Relaxed structures: VNi3

Films of VNi3 with (100) faces were cut to different thicknesses. Each has the bulk's composition, and bare surfaces. The in-plane lattice was held at the bulk's, and all atoms relaxed.

The (100) surface of VNi3 (I4/mmm), 3.5 Å film, relaxed in PBEsol (VASP):
8
Lattice="3.4796 0 0 0 7.1103 0 0 0 14.7398" pbc="T T F"
Ni 1.74 0 6.476
Ni 0 1.857 6.532
Ni 0 5.253 6.532
V 1.74 3.555 6.745
V 0 0 7.995
Ni 1.74 1.698 8.208
Ni 1.74 5.412 8.208
Ni 0 3.555 8.264

The (100) surface of VNi3 (I4/mmm), 5.2 Å film, relaxed in PBEsol (VASP):
12
Lattice="3.4796 0 0 0 7.1103 0 0 0 16.4796" pbc="T T F"
V 1.74 3.555 6.546
Ni 1.74 0 6.553
Ni 0 1.845 6.555
Ni 0 5.266 6.555
V 0 0 8.24
Ni 1.74 1.841 8.24
Ni 0 3.555 8.24
Ni 1.74 5.269 8.24
Ni 1.74 0 9.927
Ni 0 1.845 9.925
V 1.74 3.555 9.934
Ni 0 5.266 9.925

The (100) surface of VNi3 (I4/mmm), 7.0 Å film, relaxed in PBEsol (VASP):
16
Lattice="3.4796 0 0 0 7.1103 0 0 0 18.2195" pbc="T T F"
Ni 1.74 0 6.508
Ni 0 1.867 6.55
V 1.74 3.555 6.611
Ni 0 5.244 6.55
V 0 0 8.121
Ni 1.74 1.805 8.247
Ni 1.74 5.305 8.247
Ni 0 3.555 8.261
Ni 1.74 0 9.959
Ni 0 1.75 9.972
Ni 0 5.36 9.972
V 1.74 3.555 10.099
V 0 0 11.608
Ni 1.74 1.689 11.669
Ni 0 3.555 11.711
Ni 1.74 5.422 11.669

The (100) surface of VNi3 (I4/mmm), 8.7 Å film, relaxed in PBEsol (VASP):
20
Lattice="3.4796 0 0 0 7.1103 0 0 0 19.9593" pbc="T T F"
Ni 1.74 0 6.525
Ni 0 1.862 6.548
Ni 0 5.248 6.548
V 1.74 3.555 6.585
V 0 0 8.161
Ni 1.74 1.802 8.248
Ni 0 3.555 8.245
Ni 1.74 5.308 8.248
Ni 1.74 0 9.98
Ni 0 1.77 9.98
V 1.74 3.555 9.98
Ni 0 5.341 9.98
Ni 1.74 1.802 11.711
Ni 0 3.555 11.714
Ni 1.74 5.308 11.711
V 0 0 11.798
Ni 1.74 0 13.435
Ni 0 1.862 13.411
V 1.74 3.555 13.375
Ni 0 5.248 13.411
